Relaxed structures: Hf3Zn3N

In Hf3Zn3N, one N atom in 4 was replaced by B, S or Se. All runs used one cell of 28 atoms, in which the atoms and the lattice relaxed.

Hf3Zn3N (Fd-3m), relaxed in HSEsol:
{"group": "Fd-3m", "origin": 2, "cell": {"a": 11.903}, "sites": [["Hf", "48f", 0.0607, 0.375, 0.875], ["N", "16d", 0, 0, 0.5], ["Zn", "16c", 0, 0, 0], ["Zn", "32e", 0.0433, 0.0433, 0.2067]]}

B substituting for N in Hf3Zn3N (Fd-3m), 1 in 4, relaxed in r2SCAN:
{"group": "R-3m", "cell": {"a": 8.458, "c": 20.92}, "sites": [["B", "3b", 0, 0, 0.5], ["Hf", "18h", 0.0775, 0.5387, 0.1036], ["Hf", "18h", 0.0847, 0.5423, 0.3549], ["N", "9e", 0, 0.5, 0], ["Zn", "3a", 0, 0, 0], ["Zn", "6c", 0, 0, 0.2053], ["Zn", "9d", 0, 0.5, 0.5], ["Zn", "18h", 0.1086, 0.2171, 0.0972]]}

B substituting for N in Hf3Zn3N (Fd-3m), 1 in 4, relaxed in PBEsol:
{"group": "R-3m", "cell": {"a": 8.408, "c": 20.766}, "sites": [["B", "3b", 0, 0, 0.5], ["Hf", "18h", 0.0763, 0.5382, 0.1038], ["Hf", "18h", 0.0843, 0.5421, 0.3547], ["N", "9e", 0, 0.5, 0], ["Zn", "3a", 0, 0, 0], ["Zn", "6c", 0, 0, 0.2053], ["Zn", "9d", 0, 0.5, 0.5], ["Zn", "18h", 0.1087, 0.2173, 0.0972]]}

B substituting for N in Hf3Zn3N (Fd-3m), 1 in 4, relaxed in HSE06:
{"group": "R-3m", "cell": {"a": 8.508, "c": 21.099}, "sites": [["B", "3b", 0, 0, 0.5], ["Hf", "18h", 0.0799, 0.5399, 0.1028], ["Hf", "18h", 0.0865, 0.5433, 0.3549], ["N", "9e", 0, 0.5, 0], ["Zn", "3a", 0, 0, 0], ["Zn", "6c", 0, 0, 0.2058], ["Zn", "9d", 0, 0.5, 0.5], ["Zn", "18h", 0.1092, 0.2184, 0.0969]]}

S substituting for N in Hf3Zn3N (Fd-3m), 1 in 4, relaxed in r2SCAN:
{"group": "R-3m", "cell": {"a": 8.511, "c": 21.124}, "sites": [["Hf", "18h", 0.0662, 0.5331, 0.1], ["Hf", "18h", 0.0838, 0.5419, 0.3526], ["N", "9e", 0, 0.5, 0], ["S", "3b", 0, 0, 0.5], ["Zn", "3a", 0, 0, 0], ["Zn", "6c", 0, 0, 0.2071], ["Zn", "9d", 0, 0.5, 0.5], ["Zn", "18h", 0.1089, 0.2178, 0.0974]]}

S substituting for N in Hf3Zn3N (Fd-3m), 1 in 4, relaxed in PBEsol:
{"group": "R-3m", "cell": {"a": 8.455, "c": 20.998}, "sites": [["Hf", "18h", 0.0652, 0.5326, 0.1003], ["Hf", "18h", 0.0843, 0.5421, 0.3524], ["N", "9e", 0, 0.5, 0], ["S", "3b", 0, 0, 0.5], ["Zn", "3a", 0, 0, 0], ["Zn", "6c", 0, 0, 0.2072], ["Zn", "9d", 0, 0.5, 0.5], ["Zn", "18h", 0.109, 0.2181, 0.0975]]}

S substituting for N in Hf3Zn3N (Fd-3m), 1 in 4, relaxed in HSE06:
{"group": "R-3m", "cell": {"a": 8.569, "c": 21.296}, "sites": [["Hf", "18h", 0.0693, 0.5347, 0.0988], ["Hf", "18h", 0.0859, 0.5429, 0.3522], ["N", "9e", 0, 0.5, 0], ["S", "3b", 0, 0, 0.5], ["Zn", "3a", 0, 0, 0], ["Zn", "6c", 0, 0, 0.208], ["Zn", "9d", 0, 0.5, 0.5], ["Zn", "18h", 0.11, 0.2199, 0.0973]]}

Se substituting for N in Hf3Zn3N (Fd-3m), 1 in 4, relaxed in r2SCAN:
{"group": "R-3m", "cell": {"a": 8.551, "c": 21.318}, "sites": [["Hf", "18h", 0.0576, 0.5288, 0.0985], ["Hf", "18h", 0.0838, 0.5419, 0.3514], ["N", "9e", 0, 0.5, 0], ["Se", "3b", 0, 0, 0.5], ["Zn", "3a", 0, 0, 0], ["Zn", "6c", 0, 0, 0.2075], ["Zn", "9d", 0, 0.5, 0.5], ["Zn", "18h", 0.1095, 0.219, 0.0973]]}

Se substituting for N in Hf3Zn3N (Fd-3m), 1 in 4, relaxed in PBEsol:
{"group": "R-3m", "cell": {"a": 8.494, "c": 21.189}, "sites": [["Hf", "18h", 0.0562, 0.5281, 0.0989], ["Hf", "18h", 0.0843, 0.5421, 0.351], ["N", "9e", 0, 0.5, 0], ["Se", "3b", 0, 0, 0.5], ["Zn", "3a", 0, 0, 0], ["Zn", "6c", 0, 0, 0.2075], ["Zn", "9d", 0, 0.5, 0.5], ["Zn", "18h", 0.1097, 0.2193, 0.0975]]}

Se substituting for N in Hf3Zn3N (Fd-3m), 1 in 4, relaxed in HSE06:
{"group": "R-3m", "cell": {"a": 8.61, "c": 21.518}, "sites": [["Hf", "18h", 0.0607, 0.5304, 0.0972], ["Hf", "18h", 0.0867, 0.5433, 0.3508], ["N", "9e", 0, 0.5, 0], ["Se", "3b", 0, 0, 0.5], ["Zn", "3a", 0, 0, 0], ["Zn", "6c", 0, 0, 0.2085], ["Zn", "9d", 0, 0.5, 0.5], ["Zn", "18h", 0.1109, 0.2218, 0.0972]]}

Se substituting for N in Hf3Zn3N (Fd-3m), 1 in 4, relaxed in HSEsol:
{"group": "R-3m", "cell": {"a": 8.52, "c": 21.282}, "sites": [["Hf", "18h", 0.0593, 0.5296, 0.0979], ["Hf", "18h", 0.0853, 0.5426, 0.351], ["N", "9e", 0, 0.5, 0], ["Se", "3b", 0, 0, 0.5], ["Zn", "3a", 0, 0, 0], ["Zn", "6c", 0, 0, 0.2076], ["Zn", "9d", 0, 0.5, 0.5], ["Zn", "18h", 0.11, 0.2201, 0.0974]]}
